Relaxed structures: Y2PTe

In Y2PTe, a fraction x of the Te atoms was replaced by S. Every composition used one cell of 12 atoms with 3 of these sites, and the atoms and the lattice relaxed.

Y2PTe (C2/m), relaxed in r2SCAN (our DFT code):
{"group": "C2/m", "cell": {"a": 7.144, "b": 4.127, "c": 7.435, "beta": 108.69}, "sites": [["P", "2a", 0, 0, 0], ["Te", "2d", 0, 0.5, 0.5], ["Y", "4i", 0.2369, 0.5, 0.2106]]}

Y2PTe (C2/m), relaxed in PBEsol (our DFT code):
{"group": "C2/m", "cell": {"a": 7.041, "b": 4.068, "c": 7.345, "beta": 108.65}, "sites": [["P", "2a", 0, 0, 0], ["Te", "2d", 0, 0.5, 0.5], ["Y", "4i", 0.2372, 0.5, 0.2115]]}

Y2PTe (C2/m), relaxed in vdW-DF3-opt1 (Quantum ESPRESSO):
{"group": "C2/m", "cell": {"a": 7.07, "b": 4.084, "c": 7.361, "beta": 108.69}, "sites": [["P", "2a", 0, 0, 0], ["Te", "2d", 0, 0.5, 0.5], ["Y", "4i", 0.2373, 0.5, 0.2118]]}

Y2PTe (C2/m), relaxed in r2SCAN+rVV10 (our DFT code):
{"group": "C2/m", "cell": {"a": 7.119, "b": 4.111, "c": 7.408, "beta": 108.69}, "sites": [["P", "2a", 0, 0, 0], ["Te", "2d", 0, 0.5, 0.5], ["Y", "4i", 0.237, 0.5, 0.2111]]}

Y2PTe (C2/m), relaxed in HSE06 (our DFT code):
{"group": "C2/m", "cell": {"a": 7.112, "b": 4.109, "c": 7.41, "beta": 108.67}, "sites": [["P", "2a", 0, 0, 0], ["Te", "2d", 0, 0.5, 0.5], ["Y", "4i", 0.2369, 0.5, 0.2107]]}

Y2PTe (C2/m), relaxed in optB88-vdW (SIESTA):
{"group": "C2/m", "cell": {"a": 7.146, "b": 4.128, "c": 7.428, "beta": 108.71}, "sites": [["P", "2a", 0, 0, 0], ["Te", "2d", 0, 0.5, 0.5], ["Y", "4i", 0.2369, 0.5, 0.2105]]}

Y6P3Te2S (C2/m), relaxed in PBEsol (our DFT code):
{"group": "C2/m", "cell": {"a": 6.989, "b": 12.088, "c": 7.14, "beta": 109.05}, "sites": [["P", "2b", 0, 0.5, 0], ["P", "4g", 0, 0.1719, 0], ["S", "2c", 0, 0, 0.5], ["Te", "4h", 0, 0.3342, 0.5], ["Y", "4i", 0.2241, 0, 0.2201], ["Y", "8j", 0.2486, 0.3409, 0.2222]]}

Y6P3Te2S (C2/m), relaxed in vdW-DF3-opt1 (Quantum ESPRESSO):
{"group": "C2/m", "cell": {"a": 7.015, "b": 12.134, "c": 7.164, "beta": 109.06}, "sites": [["P", "2b", 0, 0.5, 0], ["P", "4g", 0, 0.1719, 0], ["S", "2c", 0, 0, 0.5], ["Te", "4h", 0, 0.3342, 0.5], ["Y", "4i", 0.2242, 0, 0.2202], ["Y", "8j", 0.2486, 0.3409, 0.2223]]}

Y6P3Te2S (C2/m), relaxed in r2SCAN+rVV10 (our DFT code):
{"group": "C2/m", "cell": {"a": 7.058, "b": 12.209, "c": 7.211, "beta": 109.06}, "sites": [["P", "2b", 0, 0.5, 0], ["P", "4g", 0, 0.1714, 0], ["S", "2c", 0, 0, 0.5], ["Te", "4h", 0, 0.334, 0.5], ["Y", "4i", 0.2242, 0, 0.2197], ["Y", "8j", 0.2481, 0.3408, 0.2211]]}

Y6P3Te2S (C2/m), relaxed in HSE06 (our DFT code):
{"group": "C2/m", "cell": {"a": 7.054, "b": 12.201, "c": 7.211, "beta": 109.04}, "sites": [["P", "2b", 0, 0.5, 0], ["P", "4g", 0, 0.1714, 0], ["S", "2c", 0, 0, 0.5], ["Te", "4h", 0, 0.334, 0.5], ["Y", "4i", 0.2241, 0, 0.2192], ["Y", "8j", 0.2477, 0.3407, 0.2205]]}

Y6P3Te2S (C2/m), relaxed in optB88-vdW (SIESTA):
{"group": "C2/m", "cell": {"a": 7.081, "b": 12.249, "c": 7.231, "beta": 109.07}, "sites": [["P", "2b", 0, 0.5, 0], ["P", "4g", 0, 0.1716, 0], ["S", "2c", 0, 0, 0.5], ["Te", "4h", 0, 0.334, 0.5], ["Y", "4i", 0.2236, 0, 0.2194], ["Y", "8j", 0.2482, 0.341, 0.2209]]}

Y6P3TeS2 (C2/m), relaxed in PBEsol (our DFT code):
{"group": "C2/m", "cell": {"a": 6.899, "b": 11.935, "c": 6.956, "beta": 109.36}, "sites": [["P", "2a", 0, 0, 0], ["P", "4g", 0, 0.3391, 0], ["S", "4h", 0, 0.1677, 0.5], ["Te", "2d", 0, 0.5, 0.5], ["Y", "4i", 0.2387, 0, 0.7653], ["Y", "8j", 0.2356, 0.175, 0.2311]]}

Y6P3TeS2 (C2/m), relaxed in HSE06 (our DFT code):
{"group": "C2/m", "cell": {"a": 6.959, "b": 12.04, "c": 7.031, "beta": 109.31}, "sites": [["P", "2a", 0, 0, 0], ["P", "4g", 0, 0.3384, 0], ["S", "4h", 0, 0.1675, 0.5], ["Te", "2d", 0, 0.5, 0.5], ["Y", "4i", 0.2405, 0, 0.768], ["Y", "8j", 0.2352, 0.1746, 0.2292]]}

Y2PS (C2/m), relaxed in r2SCAN (our DFT code):
{"group": "C2/m", "cell": {"a": 6.863, "b": 3.966, "c": 6.883, "beta": 109.44}, "sites": [["P", "2a", 0, 0, 0], ["S", "2d", 0, 0.5, 0.5], ["Y", "4i", 0.247, 0.5, 0.2408]]}

Y2PS (C2/m), relaxed in PBEsol (our DFT code):
{"group": "C2/m", "cell": {"a": 6.781, "b": 3.919, "c": 6.785, "beta": 109.49}, "sites": [["P", "2a", 0, 0, 0], ["S", "2d", 0, 0.5, 0.5], ["Y", "4i", 0.2479, 0.5, 0.2433]]}

Y2PS (C2/m), relaxed in vdW-DF3-opt1 (Quantum ESPRESSO):
{"group": "C2/m", "cell": {"a": 6.81, "b": 3.935, "c": 6.816, "beta": 109.48}, "sites": [["P", "2a", 0, 0, 0], ["S", "2d", 0, 0.5, 0.5], ["Y", "4i", 0.2478, 0.5, 0.243]]}

Y2PS (C2/m), relaxed in HSE06 (our DFT code):
{"group": "C2/m", "cell": {"a": 6.838, "b": 3.952, "c": 6.858, "beta": 109.45}, "sites": [["P", "2a", 0, 0, 0], ["S", "2d", 0, 0.5, 0.5], ["Y", "4i", 0.2471, 0.5, 0.2408]]}

Y2PS (C2/m), relaxed in optB88-vdW (SIESTA):
{"group": "C2/m", "cell": {"a": 6.864, "b": 3.967, "c": 6.879, "beta": 109.45}, "sites": [["P", "2a", 0, 0, 0], ["S", "2d", 0, 0.5, 0.5], ["Y", "4i", 0.2473, 0.5, 0.2414]]}
